Trigonal CrTaNbC3 from first principles

This crystal was built from TiTaNbC3 (P3m1; itself made from TaC by substitution) by replacing Ti by Cr.

PBE: plane-wave DFT (VASP), gave the structure
MACE-MPA-0: machine-learned potential, relaxed for itself

Computing times, on virtual CPUs of a shared server
Method | k-points | One run
PBE (VASP) | 13×13×5 | 5.4 min on 1 CPU
MACE-MPA-0 | n/a | under 1 s on 1 CPU
One run is the wall time to compute the 6-atom cell from scratch, at fixed geometry with those k-points, plus any analysis of its bands, orbitals and charges, which differs between methods.

The density of states is a broadened average over interpolated bands, and can be 20% or more from the value at the Fermi level itself. The formation energy's elemental references include diamond-cubic C. The spins were started parallel, and another order may lie lower.

The crystal is trigonal (P3m1). Its primitive cell in JSON:
{"lattice_angstrom": [[1.5717, -2.7223, 0.0], [-3.1434, 0.0, 0.0], [0.0, 0.0, -7.3432]], "species": ["C", "C", "C", "Cr", "Nb", "Ta"], "fractional": [[0.3333, 0.6667, 0.1683], [0.0, 0.0, 0.5142], [0.6667, 0.3333, 0.8147], [0.3333, 0.6667, 0.6701], [0.0, 0.0, 0.9838], [0.6667, 0.3333, 0.3488]]}

Property | PBE | MACE-MPA-0
Formation energy (eV/atom) | −0.366 | −0.358
Spin moment per atom (μB) | 0.31 | n/a
Volume per atom (Å³) | 10.47 | 10.36
Bulk modulus (GPa) | n/a | 308
Density of states at E_F (states/eV per atom) | 0.37 | n/a

It has no band gap in PBE.

At 0 K, MACE-MPA-0 finds a vibration that is very soft or unstable.